Relaxed structures: HfAuCu4

One point defect at a time was put into HfAuCu4: Cu vacancy; Au vacancy. The perfect cell has 24 atoms. Its lattice was held, and the atoms relaxed.

A neutral Cu vacancy in HfAuCu4 (F-43m), 24-atom cell, relaxed in r2SCAN:
{"group": "R3m", "cell": {"a": 9.742, "c": 11.932}, "sites": [["Au", "3a", 0, 0, 0.2514], ["Au", "9b", 0.0024, 0.5012, 0.2501], ["Cu", "9b", 0.0824, 0.1649, 0.7853], ["Cu", "9b", 0.1646, 0.0823, 0.4653], ["Cu", "9b", 0.1668, 0.3336, 0.9578], ["Cu", "18c", 0.083, 0.416, 0.7912], ["Hf", "3a", 0, 0, 0.9979], ["Hf", "9b", 0.0033, 0.5016, 0.0011]]}

A neutral Cu vacancy in HfAuCu4 (F-43m), 24-atom cell, relaxed in PBEsol:
{"group": "R3m", "cell": {"a": 9.696, "c": 11.875}, "sites": [["Au", "3a", 0, 0, 0.2516], ["Au", "9b", 0.0014, 0.5007, 0.2499], ["Cu", "9b", 0.0825, 0.165, 0.7847], ["Cu", "9b", 0.1646, 0.0823, 0.466], ["Cu", "9b", 0.1668, 0.3336, 0.9578], ["Cu", "18c", 0.083, 0.416, 0.7912], ["Hf", "3a", 0, 0, 0.9978], ["Hf", "9b", 0.0033, 0.5017, 0.001]]}

A neutral Au vacancy in HfAuCu4 (F-43m), 24-atom cell, relaxed in r2SCAN:
{"group": "P-43m", "cell": {"a": 6.889}, "sites": [["Au", "3d", 0, 0, 0.5], ["Cu", "4e", 0.1258, 0.1258, 0.1258], ["Cu", "12i", 0.1274, 0.3758, 0.3758], ["Hf", "4e", 0.2515, 0.2515, 0.7485]]}

A neutral Au vacancy in HfAuCu4 (F-43m), 24-atom cell, relaxed in PBEsol:
{"group": "P-43m", "cell": {"a": 6.856}, "sites": [["Au", "3d", 0, 0, 0.5], ["Cu", "4e", 0.1257, 0.1257, 0.1257], ["Cu", "12i", 0.127, 0.3756, 0.3756], ["Hf", "4e", 0.2516, 0.2516, 0.7484]]}
